Crystal record: Ge7C (P-3m1)

The starting structure is that of Ge (P6_3/mmc), with 1/8 of the Ge replaced by C in one ordered arrangement.

PBEsol: plane-wave DFT (GPAW), gave the structure
PET-OMat-S: machine-learned potential, relaxed for itself
LAK: meta-GGA DFT (VASP), at the PBEsol geometry

Computing times, on virtual CPUs of a shared server
Method | k-points | One run
PBEsol (GPAW) | 10×10×1 | 53 s on 4 CPUs
LAK (VASP) | 10×10×1 | not given
PET-OMat-S | n/a | under 1 s on 1 CPU
One run is the wall time to compute the 16-atom cell from scratch, at fixed geometry with those k-points, plus any analysis of its bands, orbitals and charges, which differs between methods.

The density of states is a broadened average over interpolated bands, and can be 20% or more from the value at the Fermi level itself. The formation energy's elemental references include diamond-cubic C.

data_Ge7C
_symmetry_space_group_name_H-M 'P-3m1'
_symmetry_Int_Tables_number 164
_cell_length_a 3.829
_cell_length_b 3.829
_cell_length_c 25.369
_cell_angle_alpha 90
_cell_angle_beta 90
_cell_angle_gamma 120
loop_
_atom_site_label
_atom_site_fract_x
_atom_site_fract_y
_atom_site_fract_z
C1 0.3333 0.6667 0.1648
Ge1 0 0 0.0477
Ge2 0 0 0.1861
Ge3 0.3333 0.6667 0.0852
Ge4 0 0 0.452
Ge5 0 0 0.2829
Ge6 0.6667 0.3333 0.4157
Ge7 0.6667 0.3333 0.3188

Property | Method and value
Formation energy (eV/atom) | PBEsol gives 0.348, PET-OMat-S gives 0.340
Bulk modulus (GPa) | PET-OMat-S gives 66
Density of states within 0.4 eV of E_F (states/eV per atom) | PBEsol gives 0.13, LAK gives 0.07

At 0 K, PET-OMat-S finds no imaginary vibration in a supercell of 64 atoms. In PBEsol it is unstable against its elements.